Relaxed structures: In6Ga2PAs7

One point defect at a time was put into In6Ga2PAs7: As-on-In antisite (site 4 of 6); P interstitial; Li interstitial. The perfect cell has 32 atoms. Its lattice was held, and the atoms relaxed.

A neutral As-on-In antisite (site 4 of 6) in In6Ga2PAs7 (Pm), 32-atom cell, relaxed in r2SCAN:
32
Lattice="-5.9539 -4.2219 -0.0014 5.9539 -4.2219 0.0014 0.0041 -4.2219 16.9546" pbc="T T T"
As 5.843 -4.222 0.019
In -1.505 -4.222 2.15
As 2.861 -6.371 2.213
As -3.093 -6.295 2.211
In 4.345 -4.222 2.202
As -0.187 -8.444 4.448
In 1.435 -6.353 4.44
In -4.519 -6.313 4.438
As -0.074 -4.222 4.355
P -3.033 -6.322 6.512
P 2.921 -6.344 6.513
In -1.537 -4.222 6.536
As -1.592 -8.444 6.575
Ga -4.343 -6.344 8.499
Ga 1.61 -6.321 8.5
As 0.263 -8.444 8.565
As 0.19 -4.222 8.565
Ga -1.353 -8.444 10.449
As -2.762 -6.348 10.407
As 3.192 -6.318 10.409
Ga -1.398 -4.222 10.471
As -0.012 -8.444 12.501
In -4.411 -6.343 12.497
In 1.543 -6.323 12.499
As -0.044 -4.222 12.521
In -1.475 -8.444 14.704
In 4.452 -8.444 14.736
As -3.032 -6.344 14.746
As 2.922 -6.322 14.748
In 1.457 -10.573 16.94
As -0.051 -8.444 16.918
In 1.457 -6.315 16.94

A neutral As-on-In antisite (site 4 of 6) in In6Ga2PAs7 (Pm), 32-atom cell, relaxed in PBEsol:
32
Lattice="-5.9383 -4.2062 -0.0011 5.9383 -4.2062 0.0011 0.0032 -4.2062 16.9046" pbc="T T T"
As 5.831 -4.206 0.023
In -1.492 -4.206 2.142
As -3.079 -6.271 2.207
As 2.86 -6.347 2.209
In 4.343 -4.206 2.202
As -0.071 -4.206 4.344
As -0.17 -8.412 4.436
In -4.496 -6.292 4.43
In 1.442 -6.326 4.431
P -3.015 -6.308 6.499
P 2.923 -6.311 6.5
In -1.536 -4.206 6.516
As -1.582 -8.412 6.554
As 0.244 -8.412 8.522
Ga -4.343 -6.323 8.47
Ga 1.595 -6.295 8.471
As 0.182 -4.206 8.54
Ga -1.368 -8.412 10.411
As -2.766 -6.32 10.376
As 3.172 -6.298 10.377
Ga -1.404 -4.206 10.442
As -0.018 -8.412 12.455
In -4.405 -6.319 12.462
In 1.534 -6.3 12.463
As -0.048 -4.206 12.486
In -1.471 -8.412 14.656
In 4.442 -8.412 14.696
As -3.026 -6.32 14.703
As 2.913 -6.299 14.704
In 1.457 -10.534 16.893
As -0.049 -8.412 16.864
In 1.457 -6.291 16.893

A neutral P interstitial in In6Ga2PAs7 (Pm), 32-atom cell, relaxed in r2SCAN:
33
Lattice="-5.9539 -4.2219 -0.0014 5.9539 -4.2219 0.0014 0.0041 -4.2219 16.9546" pbc="T T T"
As -0.455 -0.43 0.072
In 1.039 -6.934 1.023
In -1.06 -4.917 2.024
As -3.098 -6.598 2.172
In 4.108 -4.665 2.28
As -2.828 -2.822 2.519
As -0.188 -8.58 4.335
As 0.048 -4.437 4.376
In 1.409 -2.198 4.374
In 1.529 -6.595 4.584
In -1.616 -8.499 6.521
P -3.068 -6.368 6.454
In -1.522 -4.312 6.509
P 2.949 -6.434 6.662
Ga -4.434 -6.277 8.378
As 0.115 -8.405 8.521
Ga 1.53 -6.324 8.539
As 0.177 -4.187 8.542
As -2.824 -6.185 10.231
Ga -1.488 -8.305 10.392
As 3.115 -6.226 10.421
Ga -1.442 -4.089 10.413
In 1.454 -10.31 12.247
As -0.032 -4.041 12.435
As -0.21 -8.238 12.453
In 1.463 -6.216 12.481
As 2.874 -9.733 14.386
In -1.837 -7.828 14.543
As 2.885 -5.922 14.689
In 4.926 -7.574 14.776
P 0.987 -10.162 15.646
As -0.114 -8.303 16.513
In 1.553 -6.316 16.891

A neutral P interstitial in In6Ga2PAs7 (Pm), 32-atom cell, relaxed in PBEsol:
33
Lattice="-5.9383 -4.2062 -0.0011 5.9383 -4.2062 0.0011 0.0032 -4.2062 16.9046" pbc="T T T"
As -0.497 -0.467 0.036
In 1.015 -6.966 1.036
In -1.036 -4.91 2.001
As -3.082 -6.563 2.173
In 4.07 -4.664 2.263
As -2.823 -2.848 2.521
As -0.201 -8.529 4.303
As 0.048 -4.404 4.348
In 1.401 -2.165 4.362
In 1.524 -6.557 4.572
P -3.06 -6.341 6.431
In -1.615 -8.465 6.497
In -1.52 -4.293 6.481
P 2.943 -6.408 6.643
Ga -4.428 -6.253 8.351
As 0.11 -8.375 8.496
Ga 1.519 -6.301 8.514
As 0.174 -4.173 8.51
As -2.816 -6.164 10.2
Ga -1.483 -8.277 10.372
As 3.105 -6.202 10.392
Ga -1.443 -4.072 10.378
In 1.46 -10.294 12.222
As -0.208 -8.23 12.44
In 1.461 -6.214 12.448
As -0.033 -4.044 12.399
As 2.875 -9.652 14.35
In -1.832 -7.763 14.515
As 2.883 -5.877 14.643
In 4.943 -7.494 14.726
P 1 -10.139 15.618
As -0.102 -8.27 16.472
In 1.565 -6.277 16.844

A neutral Li interstitial in In6Ga2PAs7 (Pm), 32-atom cell, relaxed in r2SCAN:
33
Lattice="-5.9539 -4.2219 -0.0014 5.9539 -4.2219 0.0014 0.0041 -4.2219 16.9546" pbc="T T T"
In 1.528 -6.24 0.064
In 1.528 -2.076 0.064
As -2.98 -6.264 2.233
As 2.974 -6.274 2.234
In -1.444 -4.158 2.211
In 4.496 -4.158 2.213
As -0.002 -8.38 4.38
In -4.421 -6.273 4.446
In 1.533 -6.265 4.448
As -0.011 -4.158 4.396
In -1.506 -8.38 6.544
P -2.978 -6.269 6.552
P 2.976 -6.269 6.553
In -1.507 -4.158 6.561
Ga -4.356 -6.265 8.48
Ga 1.598 -6.273 8.482
As 0.217 -8.38 8.563
As 0.224 -4.158 8.578
Ga -1.385 -8.38 10.435
As -2.754 -6.272 10.379
As 3.199 -6.266 10.38
Ga -1.394 -4.158 10.432
In 1.564 -6.3 12.436
In -4.39 -6.238 12.435
As -0.021 -8.38 12.484
As -0.018 -4.158 12.512
Li -4.517 -8.38 14.73
In -1.377 -8.38 14.721
In 4.433 -8.38 14.719
As -3.021 -6.292 14.739
As 2.933 -6.246 14.741
As -0.025 -12.602 16.922
As -0.021 -8.38 16.953

A neutral Li interstitial in In6Ga2PAs7 (Pm), 32-atom cell, relaxed in PBEsol:
33
Lattice="-5.9383 -4.2062 -0.0011 5.9383 -4.2062 0.0011 0.0032 -4.2062 16.9046" pbc="T T T"
In 1.528 -6.217 0.06
In 1.528 -2.068 0.06
As 2.965 -6.253 2.229
As -2.974 -6.238 2.228
In -1.435 -4.142 2.203
In 4.481 -4.142 2.211
As -0.003 -8.349 4.371
In -4.408 -6.25 4.435
In 1.53 -6.241 4.437
As -0.012 -4.142 4.386
In -1.507 -8.349 6.525
P -2.969 -6.246 6.532
P 2.969 -6.245 6.533
In -1.508 -4.142 6.543
As 0.214 -8.349 8.535
Ga -4.351 -6.242 8.452
Ga 1.587 -6.25 8.453
As 0.221 -4.142 8.55
As -2.752 -6.25 10.346
As 3.186 -6.241 10.347
Ga -1.385 -8.349 10.404
Ga -1.399 -4.142 10.397
As -0.023 -8.349 12.448
In 1.561 -6.276 12.404
In -4.377 -6.215 12.403
As -0.017 -4.142 12.467
Li -4.501 -8.349 14.687
In -1.378 -8.349 14.677
In 4.44 -8.349 14.676
As -3.008 -6.261 14.696
As 2.93 -6.23 14.697
As -0.024 -12.555 16.881
As -0.022 -8.349 16.901
